Relaxed structures: In2SeS

A uniaxial stress strained a sheet of In2SeS along a shortest lattice vector. Positive strain is tensile. The atoms and the rest of the lattice relaxed, so that the only stress is the imposed one.

A sheet of In2SeS, +1.2% uniaxial strain along a shortest lattice vector, relaxed in PBE (GPAW):
12
Lattice="-2.0181 -10.3164 0 4.0362 0 0 0 0 18.4485" pbc="T T F"
Se 0 -9.226 6.507
Se 2.018 -5.712 6.485
S 0 -2.311 6.715
In 0 -6.881 7.781
In 2.018 -3.421 7.839
In 0 -0.029 7.841
In 0 -6.885 10.6
In 2.018 -10.296 10.658
In 2.018 -3.472 10.656
S 2.018 -5.786 11.745
S 0 -9.153 11.766
Se 0 -2.311 11.969

A sheet of In2SeS, +2.4% uniaxial strain along a shortest lattice vector, relaxed in PBE (GPAW):
12
Lattice="-2.042 -10.2808 0 4.084 0 0 0 0 18.4485" pbc="T T F"
Se 0 -9.2 6.516
Se 2.042 -5.697 6.493
S 0 -2.309 6.725
In 0 -6.85 7.78
In 2.042 -3.403 7.84
In 0 -0.022 7.839
In 0 -6.857 10.6
In 2.042 -10.254 10.658
In 2.042 -3.454 10.659
S 2.042 -5.773 11.735
S 0 -9.127 11.757
Se 0 -2.309 11.961

A sheet of In2SeS, +4.8% uniaxial strain along a shortest lattice vector, relaxed in PBE (GPAW):
12
Lattice="-2.0899 -10.2085 0 4.1797 0 0 0 0 18.4485" pbc="T T F"
Se 0 -9.147 6.535
Se 2.09 -5.666 6.508
S 0 -2.304 6.746
In 0 -6.786 7.776
In 2.09 -3.365 7.843
In 0 -0.01 7.837
In 0 -6.8 10.599
In 2.09 -10.171 10.658
In 2.09 -3.42 10.663
S 0 -9.075 11.738
S 2.09 -5.747 11.713
Se 0 -2.305 11.945

A sheet of In2SeS, +4.8% uniaxial strain along a shortest lattice vector, other dimensions held, relaxed in PBE (GPAW):
12
Lattice="-2.0899 -10.3515 0 4.1797 0 0 0 0 18.4485" pbc="T T F"
Se 0 -9.267 6.549
Se 2.09 -5.741 6.524
S 0 -2.331 6.759
In 0 -6.888 7.778
In 2.09 -3.418 7.841
In 0 -0.019 7.835
In 0 -6.901 10.602
In 2.09 -10.317 10.657
In 2.09 -3.475 10.663
S 0 -9.197 11.723
S 2.09 -5.819 11.701
Se 0 -2.331 11.929
